Cubic Rh7Tl from first principles

This crystal was modelled from Rh7In (Fm-3m) by replacing In by Tl.

The geometry is from r2SCAN (our DFT code, 500 eV cutoff) under symmetry constraints. Values from the hybrid HSE06 (our DFT code), PBEsol (our DFT code) and the machine-learned potential PET-OMat-S follow a separate relaxation.

Computing times, on virtual CPUs of a shared AMD EPYC server
Method | k-points | One run
r2SCAN (our DFT code) | 9×9×9 | 46 s on 1 CPU
r2SCAN (GPAW) | 9×9×9 | not given
PBEsol (our DFT code) | 9×9×9 | 23 s on 1 CPU
v2-sregTM (VASP) | 9×9×9 | not given
r2SCAN+SOC (our DFT code) | 9×9×9 | 66 s on 1 CPU
HSE06 (our DFT code) | 7×7×7 | 28 s on 8 CPUs
PET-OMat-S | n/a | 1.1 s on 1 CPU
One run is the wall time to compute the 8-atom cell from scratch, at fixed geometry with those k-points, plus any analysis of its bands, orbitals and charges, which differs between methods.

HSE06 tends to make a metal's bands too wide and its moments too large, so a GGA is often nearer to measurement. The density of states is a broadened average over interpolated bands, and can be 20% or more from the value at the Fermi level itself. A review of the runs doubts the density of states from HSE06 (our DFT code), as the k-mesh, or the interpolation on it, may be too coarse.

The crystal is cubic, Fm-3m (No. 225), with a = 7.758 Å. Its sites are Rh 4a (0, 0, 0), 24d (0, 1/4, 1/4); Tl 4b (0, 0, 1/2).

Property | Method and value
Formation energy (eV/atom) | r2SCAN gives 0.097, HSE06 gives 0.055, PBEsol gives 0.107, PET-OMat-S gives 0.118
Volume per atom (Å³) | r2SCAN gives 14.59, HSE06 gives 14.37, PBEsol gives 14.35, PET-OMat-S gives 14.97
Bulk modulus (GPa) | HSE06 gives 250, PBEsol gives 255, PET-OMat-S gives 217
Density of states at E_F (states/eV per atom) | r2SCAN gives 1.08, HSE06 gives 0.81, PBEsol gives 1.11
Shear modulus (GPa) | PBEsol gives 128, PET-OMat-S gives 103
Debye temperature from elasticity (K) | PBEsol gives 423, PET-OMat-S gives 382
Highest phonon at Γ (cm⁻¹) | HSE06 gives 247, PBEsol gives 247, PET-OMat-S gives 233

It has no band gap in r2SCAN, and the states at the Fermi level are mainly Rh d. It has none in HSE06 either. The tight-binding model GFN1-xTB has no result, as it failed a test of convergence.

At 0 K, PBEsol finds no imaginary vibration at the zone centre. In r2SCAN it is unstable against its elements.